Relaxed structures: Ta2NbVN4

The amount of W in Ta2NbVN4 was varied, by putting it in place of one Nb atom (site 2 of 2) in cells of 48 and 32 atoms. In each cell the atoms and the lattice relaxed.

W substituting for Nb (site 2 of 2) in Ta2NbVN4 (P3m1), 16.7% W, relaxed in PBEsol:
{"group": "P31m", "cell": {"a": 5.033, "c": 21.74}, "sites": [["N", "3c", 0, 0.3269, 0.7545], ["N", "3c", 0, 0.3275, 0.6276], ["N", "3c", 0, 0.3329, 0.883], ["N", "3c", 0, 0.333, 0.4985], ["N", "3c", 0, 0.3333, 0.9986], ["N", "3c", 0, 0.3333, 0.3697], ["N", "3c", 0, 0.3333, 0.2418], ["N", "3c", 0, 0.3333, 0.1264], ["Nb", "2b", "1/3", "2/3", 0.6913], ["Nb", "3c", 0, 0.6667, 0.0625], ["Ta", "1a", 0, 0, 0.4337], ["Ta", "2b", "1/3", "2/3", 0.4337], ["Ta", "3c", 0, 0.6653, 0.8201], ["Ta", "3c", 0, 0.6655, 0.5627], ["Ta", "3c", 0, 0.6667, 0.3047], ["V", "1a", 0, 0, 0.1833], ["V", "1a", 0, 0, 0.9417], ["V", "2b", "1/3", "2/3", 0.1833], ["V", "2b", "1/3", "2/3", 0.9417], ["W", "1a", 0, 0, 0.6912]]}

W substituting for Nb (site 2 of 2) in Ta2NbVN4 (P3m1), 25% W, relaxed in PBEsol:
32
Lattice="2.9067 0 0 -1.4533 2.5173 0 0 0 43.4331" pbc="T T T"
Nb 1.453 0.839 1.354
N 0 1.678 2.743
V 0 0 3.98
N 0 1.678 5.253
Ta 1.453 0.839 6.622
N 0 1.678 8.04
Ta 0 0 9.428
N 0 1.678 10.846
Ta 1.453 0.839 12.227
N 0 1.678 13.665
W 0 0 15.017
N 0 1.678 16.353
Ta 1.453 0.839 17.808
N 0 1.678 19.158
V 0 0 20.445
N 0 1.678 21.678
Nb 1.453 0.839 23.069
N 0 1.678 24.457
V 0 0 25.695
N 0 1.678 26.967
Ta 1.453 0.839 28.336
N 0 1.678 29.745
Ta 0 0 31.138
N 0 1.678 32.537
Ta 1.453 0.839 33.939
N 0 1.678 35.322
Nb 0 0 36.728
N 0 1.678 38.124
Ta 1.453 0.839 39.518
N 0 1.678 40.892
V 0 0 42.16
N 0 1.678 43.399
